Crystal record: Al6Sb2PAs3 (Cm)

Al6Sb2PAs3 was modelled from Al2PAs (R3m; itself made from GaAs by substitution) by replacing 66.7% of the P by Sb in an ordered pattern.

How was it computed?
GPAW relaxed the cell in PBE, with GPAW's PBE PAW data sets, plane waves to 550 eV, Gaussian smearing of 0.02 eV. That geometry also served for the hybrid PBE0 (VASP). A copy was also relaxed with the machine-learned potential MACE-MPA-0.

Computing times, on virtual CPUs of a shared server
Method | k-points | One run
PBE (GPAW) | 5×5×4 | 9.1 min on 2 CPUs
r2SCAN (VASP) | 5×5×4 | not given
PBE0 (VASP) | 3×3×2 | not given
MACE-MPA-0 | n/a | under 1 s on 1 CPU
One run is the wall time to compute the 12-atom cell from scratch, at fixed geometry with those k-points, plus any analysis of its bands, orbitals and charges, which differs between methods.

The formation energy's elemental references include orthorhombic P.

What does the calculation predict?
Property | Method and value
Band gap (eV) | PBE gives 1.09, PBE0 gives 2.48
Formation energy (eV/atom) | PBE gives −0.379, MACE-MPA-0 gives −0.377
Volume per atom (Å³) | PBE gives 25.10, MACE-MPA-0 gives 24.67
Bulk modulus (GPa) | MACE-MPA-0 gives 70

In PBE the gap is direct in this ordered cell; the valence edge is mainly Sb p and As p; the conduction edge is mainly Al s and As s.

What is known of its stability?
At 0 K, MACE-MPA-0 finds no imaginary vibration at the zone centre.

Where are the atoms?
The crystal is monoclinic (Cm). Its primitive cell in extended XYZ format, in Å:
12
Lattice="-0.0025 7.1734 -0.003 6.2087 3.5846 -0.0061 -2.0646 -1.192 -6.7593" pbc="T T T"
Al 4.143 2.401 -6.652
Al 0.011 2.388 -6.649
Al 4.135 7.171 -0.076
Al 2.227 8.255 -3.443
Al 4.12 4.976 -3.443
Al -0.14 4.703 -3.422
Sb -0.01 0.018 -2.538
Sb 2.079 3.568 -2.541
P 4.144 7.176 -2.53
As 2.093 8.329 -5.926
As 4.117 4.823 -5.926
As 0.007 4.787 -5.917